Rb2CdPb (Cmcm)

The starting structure is a calculated one, made by putting other elements into a structure from the Materials Project or the Crystallography Open Database and relaxing it with the learned potential PET-OMat.

Method
HSE06: hybrid DFT (VASP), gave the structure
r2SCAN: meta-GGA DFT (VASP), relaxed for itself
SevenNet-l3i5: machine-learned potential, relaxed for itself
LAK: meta-GGA DFT (VASP), at the HSE06 geometry

Computing times, on virtual CPUs of a shared AMD EPYC server
Method | k-points | One run
HSE06 (VASP) | 3×3×3 | 4.6 min on 12 CPUs
r2SCAN (VASP) | 4×4×4 | 3.5 min on 2 CPUs
LAK (VASP) | 4×4×4 | 4.2 min on 2 CPUs
PBE0 (VASP) | 2×2×2 | 1.7 min on 8 CPUs
SevenNet-l3i5 | n/a | under 1 s on 1 CPU
One run is the wall time to compute the 8-atom cell from scratch, at fixed geometry with those k-points, plus any analysis of its bands, orbitals and charges, which differs between methods. Semilocal runs correct the energies, forces and stresses of HSE06 (VASP) for a coarse k-mesh, and a single run's time leaves them out.

Spin-orbit coupling is left out of the properties listed below, though the crystal holds Pb. The HSE06 k-mesh is coarse, which can put its gap about 0.05 eV off.

Structure
data_Rb2CdPb
_symmetry_space_group_name_H-M 'Cmcm'
_symmetry_Int_Tables_number 63
_cell_length_a 11.636
_cell_length_b 8.864
_cell_length_c 6.861
_cell_angle_alpha 90
_cell_angle_beta 90
_cell_angle_gamma 90
loop_
_atom_site_label
_atom_site_fract_x
_atom_site_fract_y
_atom_site_fract_z
Rb1 0.1721 0.3536 0.25
Cd1 0 0 0
Pb1 0 0.7407 0.25

Stability
At 0 K, SevenNet-l3i5 finds a vibration that is very soft or unstable.

Properties
Property | Method and value
Band gap (eV) | HSE06 gives 0.32, r2SCAN gives 0.29, LAK gives 0.19
Formation energy (eV/atom) | HSE06 gives −0.194, r2SCAN gives −0.270, SevenNet-l3i5 gives −0.174
Volume per atom (Å³) | HSE06 gives 44.23, r2SCAN gives 43.08, SevenNet-l3i5 gives 44.43
Bulk modulus (GPa) | SevenNet-l3i5 gives 13

In HSE06 the gap is indirect. PBE0 typically makes a semiconductor's gap 0.5 eV too wide. The hybrid PBE0 in the program VASP disagrees on the band gap, giving 0.85 eV. TASK in the program GPAW has no result, as it didn't converge within the allowed steps.